Relaxed structures: Ta4C2SbAs

Films of Ta4C2SbAs with (11-20) faces were cut to different thicknesses. Each has the bulk's composition, and bare surfaces. Indices refer to the conventional cell of the ordered crystal (P-6m2). The in-plane lattice was held at the bulk's, and all atoms relaxed.

The (11-20) surface of Ta4C2SbAs (P-6m2), 5.0 Å film, relaxed in r2SCAN:
24
Lattice="12.3417 0 0 0 5.7983 0 0 0 16.3055" pbc="T T F"
Sb 0 2.581 6.044
As 6.171 1.123 6.087
Ta 2.26 0.839 6.631
Ta 10.081 0.839 6.631
C 3.239 4.808 6.624
C 9.102 4.808 6.624
Ta 4.294 2.955 6.714
Ta 8.047 2.955 6.714
Ta 4.552 0.146 8.153
Ta 7.79 0.146 8.153
Sb 0 0.171 8.153
C 3.129 1.981 8.153
C 9.213 1.981 8.153
Ta 1.959 3.927 8.153
As 6.171 3.886 8.153
Ta 10.383 3.927 8.153
Ta 4.294 2.955 9.591
Ta 8.047 2.955 9.591
Ta 2.26 0.839 9.675
Ta 10.081 0.839 9.675
C 3.239 4.808 9.682
C 9.102 4.808 9.682
As 6.171 1.123 10.218
Sb 0 2.581 10.262

The (11-20) surface of Ta4C2SbAs (P-6m2), 5.0 Å film, relaxed in PBEsol:
24
Lattice="12.4032 0 0 0 5.7261 0 0 0 16.3055" pbc="T T F"
Sb 0 2.628 6.117
As 6.202 1.118 6.152
C 3.264 4.766 6.634
C 9.139 4.766 6.634
Ta 2.246 0.843 6.658
Ta 10.157 0.843 6.658
Ta 4.307 2.922 6.698
Ta 8.096 2.922 6.698
Sb 0 0.143 8.153
Ta 4.57 0.096 8.153
Ta 7.833 0.096 8.153
C 3.202 1.929 8.153
C 9.201 1.929 8.153
Ta 1.98 3.831 8.153
As 6.202 3.789 8.153
Ta 10.424 3.831 8.153
Ta 2.246 0.843 9.648
Ta 10.157 0.843 9.648
Ta 4.307 2.922 9.607
Ta 8.096 2.922 9.607
C 3.264 4.766 9.671
C 9.139 4.766 9.671
As 6.202 1.118 10.154
Sb 0 2.628 10.188

The (11-20) surface of Ta4C2SbAs (P-6m2), 6.6 Å film, relaxed in r2SCAN:
32
Lattice="12.3417 0 0 0 5.7983 0 0 0 17.9583" pbc="T T F"
Sb 0 2.527 6.027
As 6.171 1.158 6.113
Ta 2.285 0.898 6.628
Ta 10.056 0.898 6.628
C 3.222 4.807 6.601
C 9.12 4.807 6.601
Ta 4.274 2.941 6.699
Ta 8.068 2.941 6.699
Sb 0 0.056 8.011
As 6.171 3.901 8.119
Ta 4.426 0.038 8.168
Ta 7.916 0.038 8.168
C 3.205 1.968 8.24
C 9.137 1.968 8.24
Ta 2.041 3.888 8.198
Ta 10.301 3.888 8.198
C 3.205 4.867 9.718
C 9.137 4.867 9.718
Ta 2.041 0.989 9.76
As 6.171 1.001 9.839
Ta 10.301 0.989 9.76
Ta 4.426 2.937 9.791
Ta 7.916 2.937 9.791
Sb 0 2.955 9.948
Ta 4.274 0.042 11.26
Ta 8.068 0.042 11.26
Ta 2.285 3.797 11.33
Ta 10.056 3.797 11.33
C 3.222 1.908 11.358
C 9.12 1.908 11.358
As 6.171 4.057 11.845
Sb 0 5.426 11.932

The (11-20) surface of Ta4C2SbAs (P-6m2), 6.6 Å film, relaxed in PBEsol:
32
Lattice="12.4032 0 0 0 5.7261 0 0 0 17.9583" pbc="T T F"
Sb 0 2.581 6.126
As 6.202 1.132 6.21
C 3.238 4.759 6.618
C 9.165 4.759 6.618
Ta 2.258 0.892 6.667
Ta 10.145 0.892 6.667
Ta 4.289 2.899 6.713
Ta 8.114 2.899 6.713
Sb 0 0.043 8.036
As 6.202 3.833 8.113
Ta 4.448 0.033 8.172
Ta 7.955 0.033 8.172
C 3.226 1.929 8.248
C 9.177 1.929 8.248
Ta 2.055 3.825 8.193
Ta 10.349 3.825 8.193
C 3.226 4.792 9.71
C 9.177 4.792 9.71
Ta 2.055 0.962 9.766
As 6.202 0.97 9.846
Ta 10.349 0.962 9.766
Ta 4.448 2.896 9.786
Ta 7.955 2.896 9.786
Sb 0 2.906 9.922
Ta 4.289 0.036 11.246
Ta 8.114 0.036 11.246
C 3.238 1.896 11.34
C 9.165 1.896 11.34
Ta 2.258 3.755 11.291
Ta 10.145 3.755 11.291
As 6.202 3.995 11.749
Sb 0 5.444 11.833

The (11-20) surface of Ta4C2SbAs (P-6m2), 8.3 Å film, relaxed in r2SCAN:
40
Lattice="12.3417 0 0 0 5.7983 0 0 0 19.6111" pbc="T T F"
Sb 0 2.435 5.938
As 6.171 1.142 6.097
Ta 2.314 0.867 6.592
Ta 10.028 0.867 6.592
C 3.245 4.792 6.572
C 9.097 4.792 6.572
Ta 4.303 2.943 6.701
Ta 8.038 2.943 6.701
Sb 0 0.052 7.983
As 6.171 3.907 8.133
Ta 4.396 0.029 8.194
Ta 7.945 0.029 8.194
C 3.19 1.98 8.207
C 9.152 1.98 8.207
Ta 2.069 3.91 8.197
Ta 10.272 3.91 8.197
Ta 2.111 1.015 9.806
As 6.171 1.043 9.806
Ta 10.23 1.015 9.806
Sb 0 2.907 9.806
Ta 4.358 2.922 9.806
Ta 7.984 2.922 9.806
C 3.192 4.859 9.806
C 9.149 4.859 9.806
Ta 4.396 0.029 11.417
Ta 7.945 0.029 11.417
C 3.19 1.98 11.404
C 9.152 1.98 11.404
Ta 2.069 3.91 11.414
Ta 10.272 3.91 11.414
As 6.171 3.907 11.478
Sb 0 0.052 11.628
Ta 4.303 2.943 12.911
Ta 8.038 2.943 12.911
Ta 2.314 0.867 13.019
Ta 10.028 0.867 13.019
C 3.245 4.792 13.039
C 9.097 4.792 13.039
As 6.171 1.142 13.514
Sb 0 2.435 13.673

The (11-20) surface of Ta4C2SbAs (P-6m2), 8.3 Å film, relaxed in PBEsol:
40
Lattice="12.4032 0 0 0 5.7261 0 0 0 19.6111" pbc="T T F"
Sb 0 2.549 6.085
As 6.202 1.111 6.209
Ta 2.277 0.871 6.64
Ta 10.126 0.871 6.64
C 3.252 4.752 6.606
C 9.151 4.752 6.606
Ta 4.312 2.902 6.719
Ta 8.092 2.902 6.719
Sb 0 0.036 8.02
As 6.202 3.838 8.135
Ta 4.424 0.021 8.197
Ta 7.979 0.021 8.197
C 3.217 1.935 8.226
C 9.186 1.935 8.226
Ta 2.077 3.84 8.206
Ta 10.327 3.84 8.206
Ta 2.127 0.978 9.806
As 6.202 1.016 9.806
Ta 10.277 0.978 9.806
Sb 0 2.86 9.806
Ta 4.378 2.883 9.806
Ta 8.025 2.883 9.806
C 3.218 4.79 9.806
C 9.186 4.79 9.806
Ta 4.424 0.021 11.414
Ta 7.979 0.021 11.414
C 3.217 1.935 11.385
C 9.186 1.935 11.385
Ta 2.077 3.84 11.405
Ta 10.327 3.84 11.405
As 6.202 3.838 11.476
Sb 0 0.036 11.591
Ta 4.312 2.902 12.892
Ta 8.092 2.902 12.892
Ta 2.277 0.871 12.971
Ta 10.126 0.871 12.971
C 3.252 4.752 13.005
C 9.151 4.752 13.005
As 6.202 1.111 13.402
Sb 0 2.549 13.526
